Relaxed structures: Ti6SeS5

Biaxial strain was applied to Ti6SeS5 in the (0001) plane. Positive strain is tensile. The atoms and the rest of the lattice relaxed, so that the only stress is the imposed one.

Ti6SeS5 (P-6m2), -1.5% biaxial strain in the (0001) plane, relaxed in PBEsol (VASP):
{"group": "P-6m2", "cell": {"a": 3.183, "c": 19.615}, "sites": [["S", "1c", "1/3", "2/3", 0], ["S", "2g", 0, 0, 0.1643], ["S", "2h", "1/3", "2/3", 0.3286], ["Se", "1b", 0, 0, 0.5], ["Ti", "2i", "2/3", "1/3", 0.0821], ["Ti", "2i", "2/3", "1/3", 0.2466], ["Ti", "2i", "2/3", "1/3", 0.4098]]}

Ti6SeS5 (P-6m2), -0.75% biaxial strain in the (0001) plane, relaxed in PBEsol (VASP):
{"group": "P-6m2", "cell": {"a": 3.207, "c": 19.519}, "sites": [["S", "1c", "1/3", "2/3", 0], ["S", "2g", 0, 0, 0.1643], ["S", "2h", "1/3", "2/3", 0.3287], ["Se", "1b", 0, 0, 0.5], ["Ti", "2i", "2/3", "1/3", 0.082], ["Ti", "2i", "2/3", "1/3", 0.2466], ["Ti", "2i", "2/3", "1/3", 0.4097]]}

Ti6SeS5 (P-6m2), +0.75% biaxial strain in the (0001) plane, relaxed in PBEsol (VASP):
{"group": "P-6m2", "cell": {"a": 3.255, "c": 19.327}, "sites": [["S", "1c", "1/3", "2/3", 0], ["S", "2g", 0, 0, 0.1643], ["S", "2h", "1/3", "2/3", 0.3287], ["Se", "1b", 0, 0, 0.5], ["Ti", "2i", "2/3", "1/3", 0.082], ["Ti", "2i", "2/3", "1/3", 0.2465], ["Ti", "2i", "2/3", "1/3", 0.4097]]}

Ti6SeS5 (P-6m2), +1.5% biaxial strain in the (0001) plane, relaxed in PBEsol (VASP):
{"group": "P-6m2", "cell": {"a": 3.279, "c": 19.229}, "sites": [["S", "1c", "1/3", "2/3", 0], ["S", "2g", 0, 0, 0.1643], ["S", "2h", "1/3", "2/3", 0.3287], ["Se", "1b", 0, 0, 0.5], ["Ti", "2i", "2/3", "1/3", 0.0819], ["Ti", "2i", "2/3", "1/3", 0.2464], ["Ti", "2i", "2/3", "1/3", 0.4096]]}

Ti6SeS5 (P-6m2), +1.5% biaxial strain in the (0001) plane, other dimensions held, relaxed in PBEsol (VASP):
{"group": "P-6m2", "cell": {"a": 3.279, "c": 19.423}, "sites": [["S", "1c", "1/3", "2/3", 0], ["S", "2g", 0, 0, 0.1643], ["S", "2h", "1/3", "2/3", 0.3287], ["Se", "1b", 0, 0, 0.5], ["Ti", "2i", "2/3", "1/3", 0.0819], ["Ti", "2i", "2/3", "1/3", 0.2464], ["Ti", "2i", "2/3", "1/3", 0.4096]]}
